Relaxed structures: SiC

One point defect at a time was put into SiC: C vacancy; Si-on-C antisite; Si vacancy. The perfect cell has 36 atoms. Its lattice was held, and the atoms relaxed.

A neutral Si-on-C antisite in SiC (P63mc), 36-atom cell, relaxed in PBEsol (GPAW):
{"group": "R3m", "cell": {"a": 9.244, "c": 15.172}, "sites": [["C", "3a", 0, 0, 0.5143], ["C", "3a", 0, 0, 0.8466], ["C", "9b", 0.2198, 0.4395, 0.0192], ["C", "9b", 0.2199, 0.4397, 0.676], ["C", "9b", 0.2218, 0.4436, 0.3473], ["C", "18c", 0.0038, 0.3335, 0.5138], ["Si", "3a", 0, 0, 0.0374], ["Si", "3a", 0, 0, 0.18], ["Si", "3a", 0, 0, 0.3887], ["Si", "3a", 0, 0, 0.721], ["Si", "9b", 0.2083, 0.4165, 0.8963], ["Si", "9b", 0.2208, 0.4416, 0.5526], ["Si", "9b", 0.222, 0.444, 0.222], ["Si", "18c", 0.0025, 0.3334, 0.7232]]}

A neutral Si vacancy in SiC (P63mc), 36-atom cell, spin-polarized, relaxed in PBEsol (GPAW):
{"group": "R3m", "cell": {"a": 9.244, "c": 15.172}, "sites": [["C", "3a", 0, 0, 0.1907], ["C", "3a", 0, 0, 0.5136], ["C", "3a", 0, 0, 0.8487], ["C", "9b", 0.2108, 0.4216, 0.6773], ["C", "9b", 0.222, 0.111, 0.6808], ["C", "9b", 0.2222, 0.1111, 0.3469], ["C", "18c", 0.0007, 0.3339, 0.1805], ["Si", "3a", 0, 0, 0.3877], ["Si", "3a", 0, 0, 0.7228], ["Si", "9b", 0.2216, 0.4432, 0.8869], ["Si", "9b", 0.2217, 0.1108, 0.5557], ["Si", "9b", 0.2217, 0.4435, 0.5557], ["Si", "18c", 0.0003, 0.3361, 0.7231]]}
